Relaxed structures: In3Al2P5

In In3Al2P5, every P atom was replaced by N, As or Sb. Each began in the structure of In3Al2P5, and the atoms and the lattice relaxed within its symmetry.

In3Al2N5 (Imm2), relaxed in PBEsol (Quantum ESPRESSO):
{"group": "Imm2", "cell": {"a": 3.328, "b": 16.726, "c": 4.75}, "sites": [["Al", "4d", 0, 0.0966, 0], ["In", "2b", 0, 0.5, 0.9985], ["In", "4d", 0, 0.3016, 0.0033], ["N", "2a", 0, 0, 0.2133], ["N", "4d", 0, 0.1896, 0.2248], ["N", "4d", 0, 0.4009, 0.291]]}

In3Al2Sb5 (Imm2), relaxed in PBEsol (Quantum ESPRESSO):
{"group": "Imm2", "cell": {"a": 4.504, "b": 22.482, "c": 6.357}, "sites": [["Al", "4d", 0, 0.4021, 0.9993], ["In", "2a", 0, 0, 0.0011], ["In", "4d", 0, 0.1996, 0], ["Sb", "2b", 0, 0.5, 0.2368], ["Sb", "4d", 0, 0.1, 0.2685], ["Sb", "4d", 0, 0.305, 0.2384]]}

In3Al2As5 (Imm2), held on the lattice of In3Al2P5, relaxed in PBEsol (Quantum ESPRESSO):
{"group": "Imm2", "cell": {"a": 4.033, "b": 20.158, "c": 5.704}, "sites": [["Al", "4d", 0, 0.4029, 0.9977], ["As", "2b", 0, 0.5, 0.2326], ["As", "4d", 0, 0.1001, 0.2735], ["As", "4d", 0, 0.3067, 0.2353], ["In", "2a", 0, 0, 0.0014], ["In", "4d", 0, 0.1999, 0.0015]]}
